KTaN2 (I-42d)

The starting structure is a calculated one from the Alexandria database (agm002163093).

We optimised the atoms and lattice with plane-wave r2SCAN in our DFT code, keeping the symmetry. We then ran G0W0@PBEsol (VASP) and PBEsol+SOC (VASP) on the result. For comparison we relaxed it with PBEsol (our DFT code).

Computing times, on virtual CPUs of a shared AMD EPYC server
Method | k-points | One run
r2SCAN (our DFT code) | 7×7×7 | 45 s on 1 CPU
PBEsol (our DFT code) | 7×7×7 | 37 s on 1 CPU
PBEsol+SOC (VASP) | 7×7×7 | not given
LAK (VASP) | 7×7×7 | not given
HSE06 (VASP) | 4×4×4 | not given
HISS (our DFT code) | 4×4×4 | 63 s on 1 CPU
G0W0@PBEsol (VASP) | 3×3×3 | not given
evGW0@r2SCAN (VASP) | 3×3×3 | not given
One run is the wall time to compute the 8-atom cell from scratch, at fixed geometry with those k-points, plus any analysis of its bands, orbitals and charges, which differs between methods.

The G0W0@PBEsol gap is rough, as its basis and k-mesh aren't fully converged.

data_KTaN2
_symmetry_space_group_name_H-M 'I-42d'
_symmetry_Int_Tables_number 122
_cell_length_a 5.833
_cell_length_b 5.833
_cell_length_c 8.629
_cell_angle_alpha 90
_cell_angle_beta 90
_cell_angle_gamma 90
loop_
_atom_site_label
_atom_site_fract_x
_atom_site_fract_y
_atom_site_fract_z
N1 0.25 0.1144 0.375
K1 0 0 0
Ta1 0 0 0.5

K has 4 N at 2.89 Å; Ta has 4 N at 1.93 Å.

At 0 K, r2SCAN finds no imaginary vibration at the zone centre, though the machine-learned potential PET-MAD-S 1.6 finds it unstable, with imaginary vibration in a supercell of 64 atoms (down to 38i cm⁻¹).

Band gap (eV): r2SCAN gives 3.07, G0W0@PBEsol gives 3.52, PBEsol gives 2.66, PBEsol+SOC gives 2.55
Formation energy (eV/atom): r2SCAN gives −1.110, PBEsol gives −0.959
Volume per atom (Å³): r2SCAN gives 18.35, PBEsol gives 18.12
Mean static permittivity: r2SCAN gives 11.5, PBEsol gives 12.0
Bulk modulus (GPa): PBEsol gives 57
Harmonic-mean electron mass (m_e): PBEsol gives 0.579

In r2SCAN the gap is direct; the valence edge is mainly N p. The self-consistent evGW0@r2SCAN in the program VASP gives a band gap of 3.76 eV.